VSn2Se6 (C2/m)

The starting structure is that of SnSe2 (P-3m1), with 1/3 of the Sn replaced by V in one ordered arrangement.

Method
We optimised the atoms and lattice with plane-wave r2SCAN+D3(BJ) in VASP, keeping the symmetry. We then ran BEEF-vdW (VASP) on the result. For comparison we relaxed it with rev-vdW-DF2 (VASP).

Computing times, on virtual CPUs of a shared Intel Xeon server
Method | k-points | One run
r2SCAN+D3(BJ) (VASP) | 8×5×8 | not given
rev-vdW-DF2 (VASP) | 8×5×8 | not given
BEEF-vdW (VASP) | 8×5×8 | not given
HSE06+D3(BJ) (VASP) | 5×3×5 | not given
PBEsol+DMFT (w2dynamics) | 10×6×10 | 8.3 min on 16 CPUs
One run is the wall time to compute the 9-atom cell from scratch, at fixed geometry with those k-points, plus any analysis of its bands, orbitals and charges, which differs between methods. DMFT's k-points and times are for primitive cells, which can have fewer atoms, and one run covers its bands and all the iterations of its loop.

r2SCAN+D3(BJ) tends to overstate a metal's moments. BEEF-vdW is a GGA with nonlocal correlation for dispersion forces, fitted with surface chemistry in mind. The density of states is a broadened average over interpolated bands, and can be 20% or more from the value at the Fermi level itself. The spins were started parallel, and another order may lie lower.

Structure
The crystal is monoclinic (C2/m). Its primitive cell in extended XYZ format, in Å:
9
Lattice="0 3.7053 0 0.0128 0 5.9433 9.8827 -1.8526 0.0239" pbc="T T T"
V 0 1.853 0
Se 5.495 0 1.59
Se 4.4 1.853 4.378
Se 2.038 1.853 1.524
Se 1.003 0 4.478
Se 8.892 1.853 1.489
Se 7.858 0 4.444
Sn 6.634 1.853 5.952
Sn 3.262 0 0.016

Properties
Method | Formation energy (eV/atom) | Spin moment per atom (μB) | Volume per atom (Å³) | Density of states at E_F (states/eV per atom)
r2SCAN+D3(BJ) | −0.513 | 0.13 | 24.18 | 0.33
rev-vdW-DF2 | −0.401 | 0.08 | 24.06 | 0.54
BEEF-vdW | n/a | 0.13 | n/a | 0.49

It has no band gap in r2SCAN+D3(BJ), and the states at the Fermi level are mainly V d and Se p. r2SCAN-L in the program VASP has no result, as it failed a test of convergence. Dynamical mean-field theory (PBEsol+DMFT in w2dynamics; U = 4.9 eV and J = 0.64 eV on V d; a static U of 3 eV on Se p) describes the paramagnet at 600 K. Such results depend on U and J, and some true Mott insulators stay metals. The paramagnet is a metal whose quasiparticles are damped, so its mass enhancement is rough. It has a mass enhancement of 2.1 and unscreened d moments of up to 1.3 μB.